Relaxed structures: PbSn3Te4

In PbSn3Te4, one Te atom in 16 (next to 2 Pb and 4 Sn) was replaced by Cl, As or Sb. All runs used one cell of 32 atoms, in which the atoms and the lattice relaxed.

PbSn3Te4 (Cmmm), relaxed in SOGGA (VASP):
{"group": "Cmmm", "cell": {"a": 8.907, "b": 12.57, "c": 4.443}, "sites": [["Pb", "2a", 0, 0, 0], ["Sn", "2b", 0, 0.5, 0], ["Sn", "4f", 0.25, 0.25, 0.5], ["Te", "4h", 0.2443, 0.5, 0.5], ["Te", "4i", 0, 0.2528, 0]]}

PbSn3Te4 (Cmmm), relaxed in HSE06 (our DFT code):
{"group": "Cmmm", "cell": {"a": 9.049, "b": 12.795, "c": 4.523}, "sites": [["Pb", "2a", 0, 0, 0], ["Sn", "2b", 0, 0.5, 0], ["Sn", "4f", 0.25, 0.25, 0.5], ["Te", "4h", 0.2447, 0.5, 0.5], ["Te", "4i", 0, 0.2526, 0]]}

PbSn3Te4 (Cmmm), relaxed in rev-vdW-DF2 (CP2K):
{"group": "Cmmm", "cell": {"a": 9.186, "b": 12.97, "c": 4.586}, "sites": [["Pb", "2a", 0, 0, 0], ["Sn", "2b", 0, 0.5, 0], ["Sn", "4f", 0.25, 0.25, 0.5], ["Te", "4h", 0.2453, 0.5, 0.5], ["Te", "4i", 0, 0.2523, 0]]}

Cl substituting for Te (next to 2 Pb and 4 Sn) in PbSn3Te4 (Cmmm), 1 in 16, relaxed in r2SCAN (our DFT code):
{"group": "Imm2", "cell": {"a": 12.831, "b": 18.138, "c": 9.041}, "sites": [["Cl", "2a", 0, 0, 0.2402], ["Pb", "4d", 0, 0.1231, 0.003], ["Pb", "4d", 0, 0.3746, 0.0042], ["Sn", "4c", 0.245, 0.5, 0.7487], ["Sn", "4c", 0.2492, 0, 0.7494], ["Sn", "4d", 0, 0.1266, 0.505], ["Sn", "4d", 0, 0.3744, 0.4992], ["Sn", "8e", 0.2487, 0.25, 0.2498], ["Te", "2a", 0, 0, 0.7455], ["Te", "2b", 0, 0.5, 0.2551], ["Te", "2b", 0, 0.5, 0.745], ["Te", "4d", 0, 0.2451, 0.7445], ["Te", "4d", 0, 0.2496, 0.2556], ["Te", "8e", 0.2468, 0.375, 0.4998], ["Te", "8e", 0.2479, 0.125, 0.4992]]}

Cl substituting for Te (next to 2 Pb and 4 Sn) in PbSn3Te4 (Cmmm), 1 in 16, relaxed in PBEsol (our DFT code):
{"group": "Imm2", "cell": {"a": 12.655, "b": 17.857, "c": 8.937}, "sites": [["Cl", "2a", 0, 0, 0.2513], ["Pb", "4d", 0, 0.1228, 0.0031], ["Pb", "4d", 0, 0.3743, 0.0017], ["Sn", "4c", 0.247, 0.5, 0.7488], ["Sn", "4c", 0.2496, 0, 0.7492], ["Sn", "4d", 0, 0.125, 0.501], ["Sn", "4d", 0, 0.3742, 0.4994], ["Sn", "8e", 0.2492, 0.2501, 0.2494], ["Te", "2a", 0, 0, 0.7449], ["Te", "2b", 0, 0.5, 0.2557], ["Te", "2b", 0, 0.5, 0.7447], ["Te", "4d", 0, 0.245, 0.7456], ["Te", "4d", 0, 0.2493, 0.2555], ["Te", "8e", 0.2468, 0.3749, 0.5], ["Te", "8e", 0.2478, 0.125, 0.4994]]}

Cl substituting for Te (next to 2 Pb and 4 Sn) in PbSn3Te4 (Cmmm), 1 in 16, relaxed in SOGGA (VASP):
{"group": "Imm2", "cell": {"a": 12.578, "b": 17.757, "c": 8.876}, "sites": [["Cl", "2a", 0, 0, 0.2527], ["Pb", "4d", 0, 0.1224, 0.0036], ["Pb", "4d", 0, 0.3744, 0.001], ["Sn", "4c", 0.2473, 0.5, 0.7487], ["Sn", "4c", 0.2498, 0, 0.7492], ["Sn", "4d", 0, 0.1249, 0.5], ["Sn", "4d", 0, 0.374, 0.4995], ["Sn", "8e", 0.2493, 0.2501, 0.2494], ["Te", "2a", 0, 0, 0.7446], ["Te", "2b", 0, 0.5, 0.256], ["Te", "2b", 0, 0.5, 0.7445], ["Te", "4d", 0, 0.245, 0.7456], ["Te", "4d", 0, 0.2494, 0.2557], ["Te", "8e", 0.2467, 0.3748, 0.4999], ["Te", "8e", 0.2477, 0.125, 0.4996]]}

Cl substituting for Te (next to 2 Pb and 4 Sn) in PbSn3Te4 (Cmmm), 1 in 16, relaxed in HSE06 (our DFT code):
{"group": "Imm2", "cell": {"a": 12.797, "b": 18.136, "c": 9.005}, "sites": [["Cl", "2a", 0, 0, 0.2434], ["Pb", "4d", 0, 0.1236, 0.0009], ["Pb", "4d", 0, 0.3746, 0.0037], ["Sn", "4c", 0.2446, 0.5, 0.7482], ["Sn", "4c", 0.2495, 0, 0.7488], ["Sn", "4d", 0, 0.1267, 0.5045], ["Sn", "4d", 0, 0.3744, 0.4979], ["Sn", "8e", 0.2489, 0.2503, 0.2492], ["Te", "2a", 0, 0, 0.7458], ["Te", "2b", 0, 0.5, 0.2555], ["Te", "2b", 0, 0.5, 0.7453], ["Te", "4d", 0, 0.2454, 0.7449], ["Te", "4d", 0, 0.2496, 0.2559], ["Te", "8e", 0.2468, 0.375, 0.5009], ["Te", "8e", 0.248, 0.1251, 0.5001]]}

Cl substituting for Te (next to 2 Pb and 4 Sn) in PbSn3Te4 (Cmmm), 1 in 16, relaxed in rev-vdW-DF2 (CP2K):
{"group": "Imm2", "cell": {"a": 12.974, "b": 18.251, "c": 9.202}, "sites": [["Cl", "2a", 0, 0, 0.2468], ["Pb", "4d", 0, 0.1233, 0.0028], ["Pb", "4d", 0, 0.3745, 0.0035], ["Sn", "4c", 0.2465, 0.5, 0.7501], ["Sn", "4c", 0.2495, 0, 0.7504], ["Sn", "4d", 0, 0.1255, 0.5033], ["Sn", "4d", 0, 0.3743, 0.4993], ["Sn", "8e", 0.249, 0.25, 0.2505], ["Te", "2a", 0, 0, 0.7449], ["Te", "2b", 0, 0.5, 0.2545], ["Te", "2b", 0, 0.5, 0.7447], ["Te", "4d", 0, 0.2447, 0.7454], ["Te", "4d", 0, 0.2492, 0.2542], ["Te", "8e", 0.2472, 0.375, 0.4994], ["Te", "8e", 0.2482, 0.1248, 0.4978]]}

As substituting for Te (next to 2 Pb and 4 Sn) in PbSn3Te4 (Cmmm), 1 in 16, relaxed in r2SCAN (our DFT code):
{"group": "Imm2", "cell": {"a": 12.77, "b": 18.132, "c": 8.929}, "sites": [["As", "2a", 0, 0, 0.2581], ["Pb", "4d", 0, 0.1188, 0.0135], ["Pb", "4d", 0, 0.3737, 0.9939], ["Sn", "4c", 0.2323, 0, 0.2506], ["Sn", "4c", 0.2484, 0.5, 0.2501], ["Sn", "4d", 0, 0.1156, 0.4811], ["Sn", "4d", 0, 0.375, 0.506], ["Sn", "8e", 0.2474, 0.2486, 0.7503], ["Te", "2a", 0, 0, 0.7438], ["Te", "2b", 0, 0.5, 0.2565], ["Te", "2b", 0, 0.5, 0.7445], ["Te", "4d", 0, 0.2466, 0.7457], ["Te", "4d", 0, 0.25, 0.2556], ["Te", "8e", 0.2471, 0.1248, 0.5], ["Te", "8e", 0.2475, 0.3749, 0.5008]]}

As substituting for Te (next to 2 Pb and 4 Sn) in PbSn3Te4 (Cmmm), 1 in 16, relaxed in PBEsol (our DFT code):
{"group": "Imm2", "cell": {"a": 12.598, "b": 17.85, "c": 8.841}, "sites": [["As", "2a", 0, 0, 0.2578], ["Pb", "4d", 0, 0.1178, 0.0148], ["Pb", "4d", 0, 0.3738, 0.9944], ["Sn", "4c", 0.2343, 0, 0.2506], ["Sn", "4c", 0.2488, 0.5, 0.2502], ["Sn", "4d", 0, 0.1167, 0.4832], ["Sn", "4d", 0, 0.3741, 0.5059], ["Sn", "8e", 0.248, 0.2492, 0.7504], ["Te", "2a", 0, 0, 0.7437], ["Te", "2b", 0, 0.5, 0.2552], ["Te", "2b", 0, 0.5, 0.7445], ["Te", "4d", 0, 0.2452, 0.7443], ["Te", "4d", 0, 0.2501, 0.2555], ["Te", "8e", 0.2472, 0.125, 0.4997], ["Te", "8e", 0.2474, 0.3749, 0.5003]]}

As substituting for Te (next to 2 Pb and 4 Sn) in PbSn3Te4 (Cmmm), 1 in 16, relaxed in SOGGA (VASP):
{"group": "Imm2", "cell": {"a": 12.52, "b": 17.743, "c": 8.786}, "sites": [["As", "2a", 0, 0, 0.2579], ["Pb", "4d", 0, 0.1177, 0.0145], ["Pb", "4d", 0, 0.3737, 0.9941], ["Sn", "4c", 0.2347, 0, 0.2503], ["Sn", "4c", 0.249, 0.5, 0.25], ["Sn", "4d", 0, 0.1168, 0.483], ["Sn", "4d", 0, 0.3739, 0.5056], ["Sn", "8e", 0.2482, 0.2494, 0.7501], ["Te", "2a", 0, 0, 0.7438], ["Te", "2b", 0, 0.5, 0.2556], ["Te", "2b", 0, 0.5, 0.7445], ["Te", "4d", 0, 0.2446, 0.744], ["Te", "4d", 0, 0.2502, 0.256], ["Te", "8e", 0.2471, 0.125, 0.5001], ["Te", "8e", 0.2473, 0.3749, 0.5006]]}

As substituting for Te (next to 2 Pb and 4 Sn) in PbSn3Te4 (Cmmm), 1 in 16, relaxed in HSE06 (our DFT code):
{"group": "Imm2", "cell": {"a": 12.71, "b": 17.969, "c": 8.969}, "sites": [["As", "2a", 0, 0, 0.2575], ["Pb", "4d", 0, 0.1189, 0.0126], ["Pb", "4d", 0, 0.3736, 0.9934], ["Sn", "4c", 0.2335, 0, 0.2503], ["Sn", "4c", 0.249, 0.5, 0.2497], ["Sn", "4d", 0, 0.1157, 0.4801], ["Sn", "4d", 0, 0.3749, 0.5056], ["Sn", "8e", 0.2477, 0.2488, 0.7499], ["Te", "2a", 0, 0, 0.7444], ["Te", "2b", 0, 0.5, 0.257], ["Te", "2b", 0, 0.5, 0.7451], ["Te", "4d", 0, 0.2465, 0.7461], ["Te", "4d", 0, 0.25, 0.256], ["Te", "8e", 0.2472, 0.1249, 0.5007], ["Te", "8e", 0.2474, 0.3749, 0.5014]]}

As substituting for Te (next to 2 Pb and 4 Sn) in PbSn3Te4 (Cmmm), 1 in 16, relaxed in rev-vdW-DF2 (CP2K):
{"group": "Imm2", "cell": {"a": 12.915, "b": 18.305, "c": 9.074}, "sites": [["As", "2a", 0, 0, 0.2565], ["Pb", "4d", 0, 0.1189, 0.0121], ["Pb", "4d", 0, 0.3736, 0.994], ["Sn", "4c", 0.235, 0, 0.2505], ["Sn", "4c", 0.2487, 0.5, 0.25], ["Sn", "4d", 0, 0.1159, 0.4811], ["Sn", "4d", 0, 0.3746, 0.505], ["Sn", "8e", 0.2479, 0.249, 0.7504], ["Te", "2a", 0, 0, 0.7449], ["Te", "2b", 0, 0.5, 0.2561], ["Te", "2b", 0, 0.5, 0.7457], ["Te", "4d", 0, 0.2461, 0.7464], ["Te", "4d", 0, 0.2501, 0.2555], ["Te", "8e", 0.2475, 0.1249, 0.5006], ["Te", "8e", 0.2477, 0.3749, 0.501]]}

Sb substituting for Te (next to 2 Pb and 4 Sn) in PbSn3Te4 (Cmmm), 1 in 16, relaxed in r2SCAN (our DFT code):
{"group": "Imm2", "cell": {"a": 12.799, "b": 18.135, "c": 8.999}, "sites": [["Pb", "4d", 0, 0.1219, 0.0054], ["Pb", "4d", 0, 0.3745, 0.9963], ["Sb", "2a", 0, 0, 0.2566], ["Sn", "4c", 0.2425, 0, 0.248], ["Sn", "4c", 0.2488, 0.5, 0.2481], ["Sn", "4d", 0, 0.1206, 0.4907], ["Sn", "4d", 0, 0.375, 0.5032], ["Sn", "8e", 0.2486, 0.2491, 0.7481], ["Te", "2a", 0, 0, 0.7444], ["Te", "2b", 0, 0.5, 0.257], ["Te", "2b", 0, 0.5, 0.7456], ["Te", "4d", 0, 0.2503, 0.7459], ["Te", "4d", 0, 0.2504, 0.2566], ["Te", "8e", 0.2472, 0.125, 0.5022], ["Te", "8e", 0.2473, 0.3749, 0.5017]]}

Sb substituting for Te (next to 2 Pb and 4 Sn) in PbSn3Te4 (Cmmm), 1 in 16, relaxed in PBEsol (our DFT code):
{"group": "Imm2", "cell": {"a": 12.635, "b": 17.901, "c": 8.885}, "sites": [["Pb", "4d", 0, 0.1218, 0.0058], ["Pb", "4d", 0, 0.3745, 0.9973], ["Sb", "2a", 0, 0, 0.2562], ["Sn", "4c", 0.2437, 0, 0.2499], ["Sn", "4c", 0.2491, 0.5, 0.25], ["Sn", "4d", 0, 0.1213, 0.4928], ["Sn", "4d", 0, 0.3746, 0.5032], ["Sn", "8e", 0.249, 0.2495, 0.75], ["Te", "2a", 0, 0, 0.7437], ["Te", "2b", 0, 0.5, 0.2554], ["Te", "2b", 0, 0.5, 0.7447], ["Te", "4d", 0, 0.2495, 0.7442], ["Te", "4d", 0, 0.2505, 0.2558], ["Te", "8e", 0.2473, 0.375, 0.5001], ["Te", "8e", 0.2473, 0.125, 0.5005]]}

Sb substituting for Te (next to 2 Pb and 4 Sn) in PbSn3Te4 (Cmmm), 1 in 16, relaxed in SOGGA (VASP):
{"group": "Imm2", "cell": {"a": 12.556, "b": 17.796, "c": 8.826}, "sites": [["Pb", "4d", 0, 0.1219, 0.0055], ["Pb", "4d", 0, 0.3745, 0.9971], ["Sb", "2a", 0, 0, 0.2561], ["Sn", "4c", 0.244, 0, 0.2501], ["Sn", "4c", 0.2493, 0.5, 0.2501], ["Sn", "4d", 0, 0.1215, 0.4929], ["Sn", "4d", 0, 0.3747, 0.5028], ["Sn", "8e", 0.2491, 0.2496, 0.7502], ["Te", "2a", 0, 0, 0.7435], ["Te", "2b", 0, 0.5, 0.2558], ["Te", "2b", 0, 0.5, 0.7445], ["Te", "4d", 0, 0.2493, 0.744], ["Te", "4d", 0, 0.2505, 0.256], ["Te", "8e", 0.2472, 0.375, 0.5001], ["Te", "8e", 0.2472, 0.1251, 0.5005]]}

Sb substituting for Te (next to 2 Pb and 4 Sn) in PbSn3Te4 (Cmmm), 1 in 16, relaxed in HSE06 (our DFT code):
{"group": "Imm2", "cell": {"a": 12.74, "b": 18.014, "c": 9.017}, "sites": [["Pb", "4d", 0, 0.1221, 0.0039], ["Pb", "4d", 0, 0.3744, 0.9952], ["Sb", "2a", 0, 0, 0.2573], ["Sn", "4c", 0.2431, 0, 0.244], ["Sn", "4c", 0.2495, 0.5, 0.2444], ["Sn", "4d", 0, 0.1208, 0.4891], ["Sn", "4d", 0, 0.3749, 0.5023], ["Sn", "8e", 0.2485, 0.2494, 0.7443], ["Te", "2a", 0, 0, 0.7467], ["Te", "2b", 0, 0.5, 0.2594], ["Te", "2b", 0, 0.5, 0.7478], ["Te", "4d", 0, 0.2501, 0.748], ["Te", "4d", 0, 0.2505, 0.2587], ["Te", "8e", 0.2472, 0.1249, 0.5052], ["Te", "8e", 0.2473, 0.3748, 0.5049]]}

Sb substituting for Te (next to 2 Pb and 4 Sn) in PbSn3Te4 (Cmmm), 1 in 16, relaxed in rev-vdW-DF2 (CP2K):
{"group": "Imm2", "cell": {"a": 12.952, "b": 18.266, "c": 9.236}, "sites": [["Pb", "4d", 0, 0.1224, 0.9981], ["Pb", "4d", 0, 0.3744, 0.9928], ["Sb", "2a", 0, 0, 0.2593], ["Sn", "4c", 0.2446, 0, 0.2379], ["Sn", "4c", 0.2498, 0.5, 0.2392], ["Sn", "4d", 0, 0.1212, 0.4862], ["Sn", "4d", 0, 0.3748, 0.4974], ["Sn", "8e", 0.2485, 0.2496, 0.7389], ["Te", "2a", 0, 0, 0.7519], ["Te", "2b", 0, 0.5, 0.2633], ["Te", "2b", 0, 0.5, 0.754], ["Te", "4d", 0, 0.2501, 0.7532], ["Te", "4d", 0, 0.2504, 0.2634], ["Te", "8e", 0.2476, 0.1248, 0.5102], ["Te", "8e", 0.2476, 0.3747, 0.5096]]}
